Relaxed structures: MgSe

In MgSe, a fraction x of the Mg atoms was replaced by Zn. Every composition used one cell of 8 atoms with 4 of these sites, and the atoms and the lattice relaxed.

ZnSe (Fm-3m), relaxed in PBE:
{"group": "Fm-3m", "cell": {"a": 5.368}, "sites": [["Se", "4b", 0, 0, 0.5], ["Zn", "4a", 0, 0, 0]]}
